YSc3Al4 (Im-3m)

This crystal was built from YAl (Pm-3m) by replacing 75% of the Y by Sc in an ordered pattern.

We optimised the atoms and lattice with plane-wave r2SCAN in VASP, keeping the symmetry. For comparison we relaxed it with the hybrid HSE06 (VASP), PBEsol (GPAW) and the machine-learned potential SevenNet-0.

Computing times, on virtual CPUs of a shared Intel Xeon server
Method | k-points | One run
r2SCAN (VASP) | 8×8×8 | not given
PBEsol (GPAW) | 8×8×8 | 3.1 min on 2 CPUs
MN15-L (VASP) | 8×8×8 | not given
HSE03 (VASP) | 6×6×6 | not given
HSE06 (VASP) | 6×6×6 | not given
SevenNet-0 | n/a | under 1 s on 1 CPU
One run is the wall time to compute the 8-atom cell from scratch, at fixed geometry with those k-points, plus any analysis of its bands, orbitals and charges, which differs between methods. HSE03 (VASP) takes its exact exchange from every second k-point along each axis. HSE06 (VASP) takes its exact exchange from every second k-point along each axis.

HSE06 tends to make a metal's bands too wide and its moments too large, so a GGA is often nearer to measurement. The density of states is a broadened average over interpolated bands, and can be 20% or more from the value at the Fermi level itself.

The crystal is cubic (Im-3m). Its primitive cell in POSCAR format:
YSc3Al4
1.0
3.4365 3.4365 3.4365
-3.4365 3.4365 -3.4365
-3.4365 -3.4365 3.4365
Al Sc Y
4 3 1
Direct
0.5 0 0
0.5 0.5 0.5
0 0 0.5
0 0.5 0
0 0 0
0 0.5 0.5
0.5 0 0.5
0.5 0.5 0

Formation energy (eV/atom): r2SCAN gives −0.447, HSE06 gives −0.473, PBEsol gives −0.436, SevenNet-0 gives −0.453
Volume per atom (Å³): r2SCAN gives 20.29, HSE06 gives 20.20, PBEsol gives 19.77, SevenNet-0 gives 20.40
Bulk modulus (GPa): r2SCAN gives 75, PBEsol gives 76, SevenNet-0 gives 77
Density of states within 0.4 eV of E_F (states/eV per atom): r2SCAN gives 0.45, HSE06 gives 0.33, PBEsol gives 0.50
Shear modulus (GPa): r2SCAN gives 43, PBEsol gives 42, SevenNet-0 gives 13

It has no band gap in r2SCAN, and the states at the Fermi level are mainly Sc d. It has none in HSE03 or HSE06 either.

At 0 K, PBEsol finds no imaginary vibration at the zone centre, though SevenNet-0 finds it unstable, with imaginary vibration at the zone centre (down to 56i cm⁻¹). Its r2SCAN energy of mixing from YAl and ScAl in the Pm-3m structure is +31 meV/atom.